Relaxed structures: SrAgBi

Films of SrAgBi with (001) faces were cut to different thicknesses. Each has the bulk's composition, and bare surfaces. Indices refer to the conventional cell of the ordered crystal (P4/nmm). The in-plane lattice was held at the bulk's, and all atoms relaxed.

SrAgBi (P4/nmm), relaxed in r2SCAN (VASP):
{"group": "P4/nmm", "origin": 2, "cell": {"a": 4.863, "c": 7.594}, "sites": [["Ag", "2a", 0.25, 0.75, 0], ["Bi", "2c", 0.25, 0.25, 0.2383], ["Sr", "2c", 0.25, 0.25, 0.6969]]}

SrAgBi (P4/nmm), relaxed in PBEsol (VASP):
{"group": "P4/nmm", "origin": 2, "cell": {"a": 4.803, "c": 7.488}, "sites": [["Ag", "2a", 0.25, 0.75, 0], ["Bi", "2c", 0.25, 0.25, 0.237], ["Sr", "2c", 0.25, 0.25, 0.6975]]}

The (001) surface of SrAgBi (P4/nmm), 7.5 Å film, relaxed in r2SCAN (VASP):
6
Lattice="4.8651 0 0 0 4.8651 0 0 0 17.5318" pbc="T T F"
Sr 0 2.433 6.57
Bi 2.433 0 6.897
Ag 0 0 8.766
Ag 2.433 2.433 8.766
Bi 0 2.433 10.635
Sr 2.433 0 10.962

The (001) surface of SrAgBi (P4/nmm), 7.5 Å film, relaxed in PBEsol (VASP):
6
Lattice="4.8033 0 0 0 4.8033 0 0 0 17.5318" pbc="T T F"
Sr 0 2.402 6.585
Bi 2.402 0 6.955
Ag 0 0 8.766
Ag 2.402 2.402 8.766
Bi 0 2.402 10.576
Sr 2.402 0 10.947

The (001) surface of SrAgBi (P4/nmm), 15.0 Å film, relaxed in r2SCAN (VASP):
12
Lattice="4.8651 0 0 0 4.8651 0 0 0 25.0196" pbc="T T F"
Sr 0 2.433 6.494
Bi 2.433 0 6.847
Ag 0 0 8.708
Ag 2.433 2.433 8.708
Bi 0 2.433 10.523
Sr 2.433 0 11.011
Sr 0 2.433 14.008
Bi 2.433 0 14.496
Ag 0 0 16.312
Ag 2.433 2.433 16.312
Bi 0 2.433 18.173
Sr 2.433 0 18.526

The (001) surface of SrAgBi (P4/nmm), 15.0 Å film, relaxed in PBEsol (VASP):
12
Lattice="4.8033 0 0 0 4.8033 0 0 0 25.0196" pbc="T T F"
Sr 0 2.402 6.59
Bi 2.402 0 6.954
Ag 0 0 8.769
Ag 2.402 2.402 8.769
Bi 0 2.402 10.542
Sr 2.402 0 11.028
Sr 0 2.402 13.992
Bi 2.402 0 14.478
Ag 0 0 16.251
Ag 2.402 2.402 16.251
Bi 0 2.402 18.066
Sr 2.402 0 18.429

The (001) surface of SrAgBi (P4/nmm), 22.5 Å film, relaxed in r2SCAN (VASP):
18
Lattice="4.8651 0 0 0 4.8651 0 0 0 32.5074" pbc="T T F"
Sr 0 2.433 6.443
Bi 2.433 0 6.793
Ag 0 0 8.651
Ag 2.433 2.433 8.651
Bi 0 2.433 10.466
Sr 2.433 0 10.95
Sr 0 2.433 13.95
Bi 2.433 0 14.444
Ag 0 0 16.254
Ag 2.433 2.433 16.254
Bi 0 2.433 18.064
Sr 2.433 0 18.558
Sr 0 2.433 21.557
Bi 2.433 0 22.042
Ag 0 0 23.857
Ag 2.433 2.433 23.857
Bi 0 2.433 25.715
Sr 2.433 0 26.064

The (001) surface of SrAgBi (P4/nmm), 22.5 Å film, relaxed in PBEsol (VASP):
18
Lattice="4.8033 0 0 0 4.8033 0 0 0 32.5074" pbc="T T F"
Sr 0 2.402 6.602
Bi 2.402 0 6.964
Ag 0 0 8.775
Ag 2.402 2.402 8.775
Bi 0 2.402 10.544
Sr 2.402 0 11.034
Sr 0 2.402 13.998
Bi 2.402 0 14.485
Ag 0 0 16.254
Ag 2.402 2.402 16.254
Bi 0 2.402 18.023
Sr 2.402 0 18.509
Sr 0 2.402 21.473
Bi 2.402 0 21.964
Ag 0 0 23.732
Ag 2.402 2.402 23.732
Bi 0 2.402 25.544
Sr 2.402 0 25.905
